Relaxed structures: Pt2In3

In Pt2In3, one Pt atom in 12 was replaced by Al, Mn or Ir. All runs used one cell of 30 atoms, in which the atoms and the lattice relaxed.

Al substituting for Pt in Pt2In3 (P-3m1), 1 in 12, relaxed in r2SCAN:
{"group": "P31m", "cell": {"a": 7.976, "c": 11.09}, "sites": [["Al", "1a", 0, 0, 0.0516], ["In", "1a", 0, 0, 0.3159], ["In", "1a", 0, 0, 0.8039], ["In", "2b", "1/3", "2/3", 0.3324], ["In", "2b", "1/3", "2/3", 0.8298], ["In", "3c", 0, 0.3356, 0.6765], ["In", "3c", 0, 0.3435, 0.1784], ["In", "3c", 0, 0.6421, 0.9917], ["In", "3c", 0, 0.6643, 0.501], ["Pt", "1a", 0, 0, 0.5677], ["Pt", "2b", "1/3", "2/3", 0.0874], ["Pt", "2b", "1/3", "2/3", 0.5869], ["Pt", "3c", 0, 0.2992, 0.9285], ["Pt", "3c", 0, 0.3294, 0.4199]]}

Al substituting for Pt in Pt2In3 (P-3m1), 1 in 12, relaxed in PBEsol:
{"group": "P31m", "cell": {"a": 7.938, "c": 11.028}, "sites": [["Al", "1a", 0, 0, 0.0523], ["In", "1a", 0, 0, 0.3151], ["In", "1a", 0, 0, 0.8038], ["In", "2b", "1/3", "2/3", 0.3315], ["In", "2b", "1/3", "2/3", 0.8289], ["In", "3c", 0, 0.3357, 0.6774], ["In", "3c", 0, 0.3436, 0.1791], ["In", "3c", 0, 0.6422, 0.9913], ["In", "3c", 0, 0.6643, 0.5011], ["Pt", "1a", 0, 0, 0.5664], ["Pt", "2b", "1/3", "2/3", 0.0857], ["Pt", "2b", "1/3", "2/3", 0.5851], ["Pt", "3c", 0, 0.2994, 0.9296], ["Pt", "3c", 0, 0.3295, 0.4214]]}

Mn substituting for Pt in Pt2In3 (P-3m1), 1 in 12, spin-polarized, relaxed in r2SCAN:
{"group": "P31m", "cell": {"a": 7.936, "c": 11.12}, "sites": [["In", "1a", 0, 0, 0.3176], ["In", "1a", 0, 0, 0.8138], ["In", "2b", "1/3", "2/3", 0.3293], ["In", "2b", "1/3", "2/3", 0.8286], ["In", "3c", 0, 0.3346, 0.1769], ["In", "3c", 0, 0.3352, 0.6761], ["In", "3c", 0, 0.6539, 0.9954], ["In", "3c", 0, 0.6665, 0.5], ["Mn", "1a", 0, 0, 0.0601], ["Pt", "1a", 0, 0, 0.5737], ["Pt", "2b", "1/3", "2/3", 0.0863], ["Pt", "2b", "1/3", "2/3", 0.5848], ["Pt", "3c", 0, 0.3167, 0.9236], ["Pt", "3c", 0, 0.3337, 0.4204]]}

Mn substituting for Pt in Pt2In3 (P-3m1), 1 in 12, spin-polarized, relaxed in PBEsol:
{"group": "P31m", "cell": {"a": 7.881, "c": 11.047}, "sites": [["In", "1a", 0, 0, 0.1828], ["In", "1a", 0, 0, 0.6837], ["In", "2b", "1/3", "2/3", 0.1727], ["In", "2b", "1/3", "2/3", 0.6732], ["In", "3c", 0, 0.3333, 0.5003], ["In", "3c", 0, 0.3406, 0.0011], ["In", "3c", 0, 0.6654, 0.3234], ["In", "3c", 0, 0.6709, 0.8235], ["Mn", "1a", 0, 0, 0.9375], ["Pt", "1a", 0, 0, 0.4261], ["Pt", "2b", "1/3", "2/3", 0.4178], ["Pt", "2b", "1/3", "2/3", 0.9166], ["Pt", "3c", 0, 0.6661, 0.5787], ["Pt", "3c", 0, 0.6781, 0.0761]]}

Ir substituting for Pt in Pt2In3 (P-3m1), 1 in 12, relaxed in r2SCAN:
{"group": "P31m", "cell": {"a": 7.891, "c": 11.161}, "sites": [["In", "1a", 0, 0, 0.3219], ["In", "1a", 0, 0, 0.8264], ["In", "2b", "1/3", "2/3", 0.3244], ["In", "2b", "1/3", "2/3", 0.8252], ["In", "3c", 0, 0.3273, 0.1746], ["In", "3c", 0, 0.3338, 0.675], ["In", "3c", 0, 0.6671, 0.4995], ["In", "3c", 0, 0.6687, 0.0036], ["Ir", "1a", 0, 0, 0.0759], ["Pt", "1a", 0, 0, 0.582], ["Pt", "2b", "1/3", "2/3", 0.0822], ["Pt", "2b", "1/3", "2/3", 0.5814], ["Pt", "3c", 0, 0.3337, 0.4186], ["Pt", "3c", 0, 0.3381, 0.9179]]}

Ir substituting for Pt in Pt2In3 (P-3m1), 1 in 12, relaxed in PBEsol:
{"group": "P31m", "cell": {"a": 7.858, "c": 11.088}, "sites": [["In", "1a", 0, 0, 0.1746], ["In", "1a", 0, 0, 0.6785], ["In", "2b", "1/3", "2/3", 0.1756], ["In", "2b", "1/3", "2/3", 0.6764], ["In", "3c", 0, 0.3313, 0.9966], ["In", "3c", 0, 0.3329, 0.5005], ["In", "3c", 0, 0.6662, 0.3242], ["In", "3c", 0, 0.6725, 0.8247], ["Ir", "1a", 0, 0, 0.9253], ["Pt", "1a", 0, 0, 0.4199], ["Pt", "2b", "1/3", "2/3", 0.4203], ["Pt", "2b", "1/3", "2/3", 0.9195], ["Pt", "3c", 0, 0.6621, 0.0803], ["Pt", "3c", 0, 0.6662, 0.5798]]}
